Relaxed structures: InGaAl2N4

One point defect at a time was put into InGaAl2N4: Ga vacancy (site 2 of 2); Ga interstitial. The perfect cell has 32 atoms. Its lattice was held, and the atoms relaxed.

InGaAl2N4 (Cm), relaxed in r2SCAN:
{"group": "Cm", "cell": {"a": 11.89, "b": 3.22, "c": 11.234, "beta": 118.38}, "sites": [["Al", "2a", 0.0073, 0.5, 0.0948], ["Al", "2a", 0.2478, 0.5, 0.5352], ["Al", "2a", 0.2494, 0, 0.2983], ["Al", "2a", 0.496, 0, 0.5727], ["Ga", "2a", 0.0043, 0, 0.339], ["Ga", "2a", 0.2426, 0, 0.7824], ["In", "2a", 0.2575, 0.5, 0.0487], ["In", "2a", 0.4876, 0.5, 0.825], ["N", "2a", 0.1836, 0.5, 0.6642], ["N", "2a", 0.1862, 0, 0.9141], ["N", "2a", 0.1895, 0.5, 0.1949], ["N", "2a", 0.1936, 0, 0.433], ["N", "2a", 0.4279, 0, 0.9024], ["N", "2a", 0.4312, 0.5, 0.6126], ["N", "2a", 0.4351, 0, 0.3833], ["N", "2a", 0.4605, 0.5, 0.1492]]}

A neutral Ga vacancy (site 2 of 2) in InGaAl2N4 (Cm), 32-atom cell, spin-polarized, relaxed in r2SCAN:
31
Lattice="-5.9449 1.6102 0.0291 0 6.441 0 -0.653 -1.6102 -9.8807" pbc="T T T"
N -3.33 1.628 -9.049
N -3.325 4.811 -9.03
N -6.255 1.595 -8.869
N -6.257 4.844 -8.885
In -1.437 1.613 -8.186
In -1.448 4.827 -8.134
Ga -4.676 1.615 -7.714
Ga -4.686 4.824 -7.712
N -4.61 6.44 -6.551
N -4.596 3.22 -6.543
N -1.87 1.604 -6.097
N -1.887 4.839 -6.042
Al -2.871 0.001 -5.669
Al -2.848 3.221 -5.65
Al -6.044 3.204 -5.274
Al -6.043 6.453 -5.257
N -6.12 4.823 -4.323
N -5.944 1.612 -4.249
N -3.034 0.194 -3.819
N -3.026 3.037 -3.794
Ga -4.233 1.609 -3.309
Al -1.366 0.02 -2.941
Al -1.351 3.203 -2.891
N -1.208 1.594 -1.875
N -1.229 4.847 -1.934
N -4.688 1.608 -1.439
N -4.778 4.835 -1.261
Al -5.547 3.179 -0.884
Al -5.564 6.483 -0.905
In -2.809 1.602 -0.462
In -2.82 4.838 -0.533

A neutral Ga vacancy (site 2 of 2) in InGaAl2N4 (Cm), 32-atom cell, spin-polarized, relaxed in PBEsol:
31
Lattice="-5.9459 1.6115 0.0259 0 6.4461 0 -0.6583 -1.6115 -9.8755" pbc="T T T"
N -3.337 1.634 -9.051
N -3.33 4.81 -9.03
N -6.259 1.595 -8.856
N -6.26 4.85 -8.873
In -1.445 1.616 -8.191
In -1.458 4.83 -8.132
Ga -4.679 1.618 -7.703
Ga -4.688 4.827 -7.701
N -4.609 6.445 -6.555
N -4.592 3.222 -6.543
N -1.87 1.604 -6.104
N -1.886 4.846 -6.044
Al -2.871 0.003 -5.665
Al -2.841 3.223 -5.641
Al -6.045 3.211 -5.269
Al -6.042 6.454 -5.252
N -6.125 4.827 -4.325
N -5.944 1.614 -4.248
N -3.038 0.198 -3.819
N -3.025 3.036 -3.787
Ga -4.231 1.609 -3.31
Al -1.374 0.022 -2.939
Al -1.345 3.203 -2.887
N -1.214 1.592 -1.865
N -1.24 4.853 -1.926
N -4.69 1.609 -1.437
N -4.79 4.839 -1.287
Al -5.544 3.191 -0.888
Al -5.566 6.48 -0.911
In -2.847 4.843 -0.554
In -2.813 1.602 -0.467

A neutral Ga interstitial in InGaAl2N4 (Cm), 32-atom cell, relaxed in r2SCAN:
33
Lattice="-5.9449 1.6102 0.0291 0 6.441 0 -0.653 -1.6102 -9.8807" pbc="T T T"
N -3.386 1.607 -8.989
N -6.417 1.663 -8.931
N -6.284 4.818 -8.861
N -3.342 4.817 -8.933
In -1.518 1.66 -8.103
In -1.435 4.829 -8.072
Ga -4.859 1.637 -7.879
Ga -4.745 4.827 -7.683
N -5.251 6.445 -6.715
N -4.667 3.147 -6.484
N -1.787 1.819 -6.014
N -2.172 4.848 -6.028
Al -2.946 3.247 -5.555
Ga -4.486 1.199 -5.38
Al -0.495 4.604 -5.298
Al -2.28 0.101 -5.224
Al -6.069 3.335 -5.209
N -0.428 -0.052 -4.51
N -5.862 4.844 -4.143
N -2.956 3.342 -3.645
N -2.925 6.388 -3.436
Ga -4.085 4.883 -3.226
Ga -3.811 1.654 -3.143
Al -1.198 -0.043 -2.751
Al -1.25 3.253 -2.807
N -1.13 1.622 -1.869
N -1.073 4.81 -1.784
N -4.633 1.634 -1.412
N -4.607 4.833 -1.386
Al -5.468 3.252 -0.881
Al -5.418 6.433 -0.823
In -2.713 1.583 -0.397
In -2.72 4.845 -0.431

A neutral Ga interstitial in InGaAl2N4 (Cm), 32-atom cell, relaxed in PBEsol:
33
Lattice="-5.9459 1.6115 0.0259 0 6.4461 0 -0.6583 -1.6115 -9.8755" pbc="T T T"
N -3.389 1.609 -8.986
N -6.421 1.668 -8.918
N -3.349 4.819 -8.94
N -6.285 4.827 -8.849
In -1.522 1.667 -8.101
In -1.443 4.835 -8.083
Ga -4.86 1.64 -7.864
Ga -4.742 4.829 -7.675
N -5.226 6.449 -6.707
N -4.672 3.157 -6.495
N -1.801 1.81 -6.013
N -2.179 4.849 -6.047
Al -2.958 3.246 -5.562
Ga -4.491 1.197 -5.352
Al -0.499 4.589 -5.308
Al -2.275 0.092 -5.233
Al -6.072 3.334 -5.212
N -0.429 -0.063 -4.511
N -5.858 4.842 -4.14
N -2.955 3.355 -3.65
N -2.931 6.399 -3.445
Ga -4.088 4.89 -3.231
Ga -3.799 1.669 -3.131
Al -1.25 3.258 -2.803
Al -1.194 -0.044 -2.747
N -1.142 1.624 -1.863
N -1.08 4.814 -1.774
N -4.646 1.64 -1.417
N -4.611 4.84 -1.391
Al -5.474 3.259 -0.878
Al -5.419 6.44 -0.819
In -2.725 1.587 -0.396
In -2.729 4.845 -0.433
